Hf3ZrFe4Cu2 (P1)

Hf3ZrFe4Cu2 was built from Zr2Co2Cu (C2/c) by replacing Co by Fe, then replacing 75% of the Zr by Hf in an ordered pattern.

Method
Structure relaxed by r2SCAN in our DFT code. Also run on that structure: the hybrid HSE06 (our DFT code). Relaxed separately: PBEsol (our DFT code) and the machine-learned potential PET-OMat-S.

Computing times, on virtual CPUs of a shared AMD EPYC server
Method | k-points | One run
r2SCAN (our DFT code) | 8×8×5 | 3.9 min on 2 CPUs
r2SCAN (VASP) | 8×8×5 | not given
PBEsol (our DFT code) | 8×8×5 | 2.3 min on 2 CPUs
r2SCAN+rVV10 (our DFT code) | 8×8×5 | 2.4 min on 2 CPUs
HSE06 (our DFT code) | 8×8×5 | 2.7 min on 12 CPUs
PET-OMat-S | n/a | under 1 s on 1 CPU
One run is the wall time to compute the 10-atom cell from scratch, at fixed geometry with those k-points, plus any analysis of its bands, orbitals and charges, which differs between methods.

The properties listed below are for a state with no moment on Fe. HSE06 tends to make a metal's bands too wide and its moments too large, so a GGA is often nearer to measurement. The density of states is a broadened average over interpolated bands, and can be 20% or more from the value at the Fermi level itself.

Properties
Property | Method and value
Formation energy (eV/atom) | r2SCAN gives 0.117, PBEsol gives −0.144, PET-OMat-S gives −0.135
Volume per atom (Å³) | r2SCAN gives 15.12, PBEsol gives 14.80, PET-OMat-S gives 15.41
Bulk modulus (GPa) | PET-OMat-S gives 146
Density of states within 0.4 eV of E_F (states/eV per atom) | r2SCAN gives 0.96, HSE06 gives 0.49, PBEsol gives 1.07

It has no band gap in r2SCAN. It has none in HSE06 either.

Stability
At 0 K, PET-OMat-S finds no imaginary vibration at the zone centre. In r2SCAN it is unstable against its elements.

Structure
The crystal is triclinic (P1). Its primitive cell in extended XYZ format, in Å:
10
Lattice="4.4021 -2.4502 0.0052 4.4046 2.4547 -0.0054 -2.0664 -0.016 6.9997" pbc="T T T"
Fe 5.675 -0.75 0.006
Fe 1.053 0.712 6.993
Fe 2.093 -0.738 3.493
Fe 4.648 0.744 3.496
Cu 2.858 0.838 5.25
Cu 3.886 -0.851 1.758
Hf 4.359 -1.686 4.506
Hf 2.39 1.684 2.472
Hf 5.386 1.682 1.037
Zr 1.353 -1.693 5.988